Relaxed structures: YScTa2O8

One point defect at a time was put into YScTa2O8: O vacancy (next to 2 Ta and 1 Y); Ta vacancy (site 1 of 2); Li interstitial. The perfect cell has 24 atoms. Its lattice was held, and the atoms relaxed.

A neutral O vacancy (next to 2 Ta and 1 Y) in YScTa2O8 (P2), 24-atom cell, relaxed in r2SCAN (VASP):
23
Lattice="-4.7596 0 -5.1188 5.186 0 -5.2749 4.9728 -5.6852 -0.0781" pbc="T T T"
O 1.565 -0.507 -9.268
O 4.321 -5.155 -8.922
Y 2.793 -3.987 -7.86
Ta 0.32 -1.022 -7.759
O 1.604 -2.142 -6.976
O 1.31 -5.177 -6.736
O 4.081 -0.539 -6.324
O -0.865 -0.555 -6.206
O 3.952 -3.436 -6.021
Ta 5.166 -4.666 -5.308
Ta 0.208 -4.648 -5.202
Sc -2.294 -1.759 -5.168
Sc 2.699 -1.744 -5.197
O 6.49 -3.472 -4.655
O 1.477 -3.435 -4.492
O 1.318 -0.547 -4.137
O 4.107 -5.161 -3.709
O -1.156 -2.189 -3.432
O 3.785 -2.176 -3.447
Y 2.532 -4.065 -2.617
Ta 0.099 -1.036 -2.613
O 1.346 -2.215 -1.801
O 3.728 -3.435 -0.818

A neutral Li interstitial in YScTa2O8 (P2), 24-atom cell, spin-polarized, relaxed in r2SCAN (VASP):
25
Lattice="-4.7596 0 -5.1188 5.186 0 -5.2749 4.9728 -5.6852 -0.0781" pbc="T T T"
O 1.568 -0.669 -9.278
O 4.304 -5.313 -8.925
O 4.006 -2.273 -8.639
Y 2.806 -4.129 -7.834
Ta 0.206 -1.144 -7.772
Li 2.806 -1.087 -7.834
O 1.606 -2.273 -7.03
O 6.276 -5.288 -6.839
O 4.045 -0.669 -6.39
O -0.926 -0.649 -6.235
O 3.926 -3.544 -5.985
Ta 5.186 -4.773 -5.275
Ta 0.213 -4.794 -5.197
Sc -2.268 -1.927 -5.165
Sc 2.694 -1.927 -5.228
O 6.446 -3.544 -4.565
O 1.451 -3.536 -4.505
O 1.353 -0.649 -4.159
O 4.096 -5.288 -3.711
O 3.799 -2.349 -3.497
Y 2.593 -4.053 -2.637
Ta 0.22 -1.144 -2.621
O 1.387 -2.349 -1.778
O 6.068 -5.313 -1.625
O 3.735 -3.536 -0.77

A neutral Li interstitial in YScTa2O8 (P2), 24-atom cell, spin-polarized, relaxed in PBEsol (VASP):
25
Lattice="-4.7401 0 -5.0882 5.1801 0 -5.2577 4.9601 -5.6508 -0.0848" pbc="T T T"
O 1.574 -0.658 -9.235
O 4.296 -5.285 -8.895
O 4.006 -2.273 -8.606
Y 2.81 -4.107 -7.802
Li 2.81 -1.084 -7.802
Ta 0.216 -1.139 -7.734
O 1.614 -2.273 -6.998
O 6.276 -5.262 -6.812
O 4.046 -0.658 -6.368
O -0.921 -0.638 -6.207
O 3.921 -3.508 -5.964
Ta 5.18 -4.743 -5.258
Ta 0.22 -4.768 -5.173
Sc 2.694 -1.912 -5.207
Sc -2.254 -1.912 -5.139
O 6.439 -3.508 -4.551
O 1.457 -3.503 -4.485
O 1.361 -0.638 -4.139
O 4.084 -5.262 -3.703
O 3.788 -2.347 -3.488
Y 2.59 -4.033 -2.629
Ta 0.224 -1.139 -2.612
O 1.392 -2.347 -1.769
O 6.064 -5.285 -1.621
O 3.723 -3.503 -0.773
